Crystal record: Cd4MgZn3Se3Te5 (Pm)

This crystal was modelled from Cd4Zn4Se3Te5 (Pm; itself made from ZnTe by substitution) by replacing 25% of the Zn by Mg in an ordered pattern.

r2SCAN: meta-GGA DFT (VASP), gave the structure
HSE06@PBE: hybrid DFT (GPAW), at the r2SCAN geometry
PBEsol: plane-wave DFT (VASP), relaxed for itself

Computing times, on virtual CPUs of a shared server
Method | k-points | One run
r2SCAN (VASP) | 4×7×2 | not given
r2SCAN (GPAW) | 4×7×2 | 8.7 min on 8 CPUs
PBEsol (VASP) | 4×7×2 | not given
GLLB-SC (GPAW) | 4×7×2 | 2.5 min on 4 CPUs
HSE06@PBE (GPAW) | 2×4×1 | 4.1 min on 4 CPUs
One run is the wall time to compute the 16-atom cell from scratch, at fixed geometry with those k-points, plus any analysis of its bands, orbitals and charges, which differs between methods.

Spin-orbit coupling is left out of the properties listed below, though the crystal holds Te.

The crystal is monoclinic (Pm). Its primitive cell in POSCAR format:
Cd4MgZn3Se3Te5
1.0
7.6263 0 0.0089
0 4.3844 0
-2.5253 0 14.3139
Mg Zn Se Cd Te
1 3 3 4 5
Direct
0.6523 0 0.882
0.8604 0.5 0.121
0.8822 0 0.6265
0.6291 0.5 0.3799
0.1701 0 0.5683
0.707 0 0.0637
0.927 0 0.7996
0.3653 0.5 0.6215
0.1191 0 0.3821
0.108 0.5 0.8642
0.3915 0 0.1229
0.4489 0.5 0.8178
0.9172 0.5 0.3049
0.7026 0.5 0.5633
0.4502 0 0.3213
0.169 0.5 0.061

Mg has 2 Se at 2.59 to 2.60 and 2 Te at 2.75 Å.

Property | r2SCAN | HSE06@PBE | PBEsol
Band gap (eV) | 1.15 | 1.41 | 0.63
Formation energy (eV/atom) | −0.699 | n/a | −0.513
Volume per atom (Å³) | 29.92 | n/a | 29.27
Harmonic-mean electron mass (m_e) | 0.117 | n/a | 0.076
Harmonic-mean hole mass (m_e) | 0.27 | n/a | 0.19

In r2SCAN the gap is direct; the valence edge is mainly Te p; the conduction edge is mainly Cd s, Zn s and Te s.

At 0 K, the machine-learned potential PET-OMat-S finds no imaginary vibration in a supercell of 32 atoms.